Trigonal KAuAl2O4 from first principles

This crystal was built from KYO2 (P63/mmc) by replacing Y by Al, then making a 2 + 2 superlattice of K and Au (0001) planes (on the ordered crystal's own axes).

VASP relaxed the cell in r2SCAN, with PBE PAW potentials (O, Al, K_sv, Au), a 520 eV cutoff, Gaussian smearing of 0.1 eV. That geometry also served for the hybrid HSE06 (VASP). A copy was also relaxed with PBEsol (VASP).

Computing times, on virtual CPUs of a shared Intel Xeon server
Method | k-points | One run
r2SCAN (VASP) | 11×11×1 | not given
r2SCAN (GPAW) | 11×11×1 | 3.8 min on 8 CPUs
PBEsol (VASP) | 11×11×1 | not given
HLE17 (VASP) | 11×11×1 | not given
HSE06 (VASP) | 6×6×1 | not given
One run is the wall time to compute the 16-atom cell from scratch, at fixed geometry with those k-points, plus any analysis of its bands, orbitals and charges, which differs between methods.

A machine-learned potential finds that this structure, once disturbed, distorts and gains at least 146 meV per atom.

Band gap (eV): r2SCAN gives 0.76, HSE06 gives 1.56, PBEsol gives 0.54
Formation energy (eV/atom): r2SCAN gives −2.240, PBEsol gives −2.070
Volume per atom (Å³): r2SCAN gives 10.96, PBEsol gives 10.91
Harmonic-mean electron mass (m_e): r2SCAN gives 0.847, PBEsol gives 0.657

In r2SCAN the gap is indirect; the valence edge is mainly O p and Au d; the conduction edge is mainly O p, Au d and Au s.

At 0 K, the machine-learned potential MACE-MPA-0 finds it unstable, with imaginary vibration at the zone centre (down to 83i cm⁻¹).

The crystal is trigonal (P-3m1). Its primitive cell in fractional coordinates:
a, b, c = 2.885, 2.885, 24.323 Å; α, β, γ = 90°, 90°, 120°
O 0.3333 0.6667 0.2893
O 0.3333 0.6667 0.7908
O 0.6667 0.3333 0.2107
O 0.6667 0.3333 0.7092
O 0.6667 0.3333 0.036
O 0.6667 0.3333 0.544
O 0.3333 0.6667 0.464
O 0.3333 0.6667 0.956
Au 0.3333 0.6667 0.1235
Au 0.6667 0.3333 0.3765
K 0.3333 0.6667 0.6265
K 0.6667 0.3333 0.8735
Al 0 0 0.9973
Al 0 0 0.5027
Al 0 0 0.25
Al 0 0 0.75